Relaxed structures: Ag2CdSiS2Se2

In Ag2CdSiS2Se2, one S atom in 8 was replaced by O, P or I. All runs used one cell of 32 atoms, in which the atoms and the lattice relaxed.

O substituting for S in Ag2CdSiS2Se2 (Fmm2), 1 in 8, relaxed in r2SCAN:
32
Lattice="0 8.1253 0 7.8606 4.0626 5.8584 7.8445 4.0626 -5.8365" pbc="T T T"
Se 7.915 5.88 -3.998
Se 7.915 10.37 -3.998
Cd 3.946 4.063 -2.79
Si 3.899 8.125 -2.794
Cd 11.743 12.188 -2.677
Cd 8.059 8.125 -2.601
Si 11.601 8.125 -2.595
Si 7.859 12.188 -2.62
O 10.235 8.125 -1.712
S 2.164 8.125 -1.528
S 5.619 8.125 -1.505
S 6.11 4.063 -1.391
S 13.393 8.125 -1.386
S 9.541 12.188 -1.299
Ag 9.81 6.335 -0.133
Ag 9.81 9.915 -0.133
Ag 1.99 2.003 -0.03
Ag 1.99 6.122 -0.03
Ag 5.785 6.137 0.024
Ag 5.785 10.114 0.024
Ag 13.865 10.156 0.055
Ag 13.865 14.22 0.055
Se 7.865 6.345 1.672
Se 7.865 9.906 1.672
Se 11.768 10.375 1.669
Se 11.768 14 1.669
Se 3.871 2.269 1.82
Se 3.871 5.856 1.82
Cd 7.744 4.063 3.038
Si 7.866 8.125 3.101
S 6.175 8.125 4.404
S 9.577 8.125 4.387

O substituting for S in Ag2CdSiS2Se2 (Fmm2), 1 in 8, relaxed in PBEsol:
32
Lattice="0 8.0783 0 7.8181 4.0392 5.74 7.8068 4.0392 -5.7248" pbc="T T T"
Se 7.867 5.872 -3.958
Se 7.867 10.284 -3.958
Cd 3.92 4.039 -2.719
Si 3.879 8.078 -2.733
Si 7.815 12.117 -2.594
Cd 11.701 12.117 -2.641
Cd 8.009 8.078 -2.522
Si 11.548 8.078 -2.538
O 10.183 8.078 -1.632
S 2.142 8.078 -1.458
S 5.601 8.078 -1.432
S 6.07 4.039 -1.343
S 13.363 8.078 -1.346
S 9.513 12.117 -1.283
Ag 9.761 6.245 -0.142
Ag 9.761 9.912 -0.142
Ag 1.967 1.994 -0.035
Ag 1.967 6.085 -0.035
Ag 5.769 6.087 0.016
Ag 5.769 10.069 0.016
Ag 13.769 10.094 0.038
Ag 13.769 14.141 0.038
Se 7.829 6.297 1.606
Se 7.829 9.86 1.606
Se 11.702 10.299 1.612
Se 11.702 13.936 1.612
Se 3.852 2.249 1.751
Se 3.852 5.83 1.751
Cd 7.722 4.039 2.974
Si 7.824 8.078 3.041
S 9.537 8.078 4.337
S 6.128 8.078 4.35

P substituting for S in Ag2CdSiS2Se2 (Fmm2), 1 in 8, relaxed in r2SCAN:
32
Lattice="0 8.1415 0 7.9403 4.0707 5.919 7.9404 4.0707 -5.9192" pbc="T T T"
Se 7.89 5.874 -4.19
Se 7.89 10.409 -4.19
Cd 3.966 4.071 -2.791
Si 7.919 4.071 -2.798
Cd 8.023 8.141 -2.755
Cd 11.949 12.212 -2.83
Si 3.976 8.141 -2.734
Si 11.896 8.141 -2.746
S 6.224 4.071 -1.486
S 5.712 8.141 -1.497
S 13.663 8.141 -1.508
S 9.671 12.212 -1.511
S 2.26 8.141 -1.448
P 10.144 8.141 -1.408
Ag 9.936 6.135 -0.083
Ag 9.936 10.148 -0.083
Ag 1.972 2.038 0.042
Ag 1.972 6.104 0.042
Ag 5.988 6.12 -0.004
Ag 5.988 10.162 -0.004
Ag 13.822 10.159 -0.01
Ag 13.822 14.266 -0.01
Se 3.996 2.272 1.733
Se 3.996 5.869 1.733
Se 7.962 6.338 1.76
Se 7.962 9.945 1.76
Se 11.871 10.419 1.763
Se 11.871 14.006 1.763
Si 7.95 8.141 3.17
Cd 7.972 12.212 3.151
S 6.226 8.141 4.447
S 9.666 8.141 4.455

P substituting for S in Ag2CdSiS2Se2 (Fmm2), 1 in 8, relaxed in PBEsol:
32
Lattice="0 8.0947 0 7.8774 4.0473 5.8141 7.8767 4.0473 -5.8132" pbc="T T T"
Se 7.826 5.859 -4.146
Se 7.826 10.33 -4.146
Si 7.859 4.047 -2.756
Cd 11.85 12.142 -2.783
Cd 3.931 4.047 -2.739
Si 3.951 8.095 -2.682
Cd 7.973 8.095 -2.699
Si 11.788 8.095 -2.694
S 9.611 12.142 -1.461
S 6.158 4.047 -1.435
S 2.23 8.095 -1.388
S 5.694 8.095 -1.44
S 13.563 8.095 -1.449
P 10.054 8.095 -1.333
Ag 9.841 6.075 -0.071
Ag 9.841 10.114 -0.071
Ag 1.961 2.025 0.034
Ag 1.961 6.07 0.034
Ag 5.941 6.079 -0.021
Ag 5.941 10.11 -0.021
Ag 13.716 10.102 -0.022
Ag 13.716 14.182 -0.022
Se 3.97 2.247 1.671
Se 3.97 5.848 1.671
Se 7.891 6.284 1.708
Se 7.891 9.906 1.708
Se 11.778 10.345 1.704
Se 11.778 13.939 1.704
Si 7.886 8.095 3.118
Cd 7.907 12.142 3.112
S 6.155 8.095 4.4
S 9.605 8.095 4.412

I substituting for S in Ag2CdSiS2Se2 (Fmm2), 1 in 8, relaxed in r2SCAN:
32
Lattice="0 8.3134 0 8.1183 4.1567 5.826 8.1727 4.1567 -5.8994" pbc="T T T"
Se 8.182 5.976 -4.245
Se 8.182 10.651 -4.245
Cd 7.82 8.313 -3.053
Cd 4.105 4.157 -2.794
Si 8.184 12.47 -2.832
Si 4.078 8.313 -2.73
S 10 12.47 -1.667
S 6.464 4.157 -1.546
S 5.807 8.313 -1.465
S 14.061 8.313 -1.533
S 2.36 8.313 -1.447
I 10.35 8.313 -1.312
Ag 6.115 6.2 -0.106
Ag 6.115 10.427 -0.106
Ag 14.216 10.39 -0.07
Ag 14.216 14.551 -0.07
Ag 2.046 2.103 -0.037
Ag 2.046 6.21 -0.037
Ag 10.031 5.716 0.271
Ag 10.031 10.911 0.271
Se 4.111 2.302 1.654
Se 4.111 6.011 1.654
Se 12.225 10.644 1.699
Se 12.225 14.296 1.699
Se 8.026 6.467 1.764
Se 8.026 10.16 1.764
Si 4.298 4.157 2.957
Cd 4.221 8.313 3.012
Si 8.147 8.313 3.132
Cd 8.214 12.47 3.102
S 9.92 8.313 4.336
S 6.415 8.313 4.419

I substituting for S in Ag2CdSiS2Se2 (Fmm2), 1 in 8, relaxed in PBEsol:
32
Lattice="0 8.2589 0 8.0751 4.1294 5.7111 8.121 4.1294 -5.7716" pbc="T T T"
Se 8.14 5.954 -4.17
Se 8.14 10.564 -4.17
Cd 7.783 8.259 -2.954
Si 8.127 12.388 -2.756
Cd 12.302 12.388 -2.788
Cd 4.074 4.129 -2.725
Si 4.05 8.259 -2.681
S 9.947 12.388 -1.581
S 6.393 4.129 -1.474
S 14.003 8.259 -1.457
S 2.323 8.259 -1.391
S 5.776 8.259 -1.396
I 10.311 8.259 -1.257
Ag 2.034 2.083 -0.051
Ag 2.034 6.176 -0.051
Ag 6.052 6.161 -0.11
Ag 14.156 10.32 -0.069
Ag 6.052 10.357 -0.11
Ag 14.156 14.456 -0.069
Ag 9.989 5.719 0.277
Ag 9.989 10.799 0.277
Se 4.074 2.269 1.6
Se 4.074 5.99 1.6
Se 12.171 10.555 1.637
Se 12.171 14.222 1.637
Se 7.966 6.411 1.693
Se 7.966 10.107 1.693
Si 4.281 4.129 2.901
Cd 8.171 12.388 3.031
Si 8.101 8.259 3.065
S 9.879 8.259 4.281
S 6.363 8.259 4.359
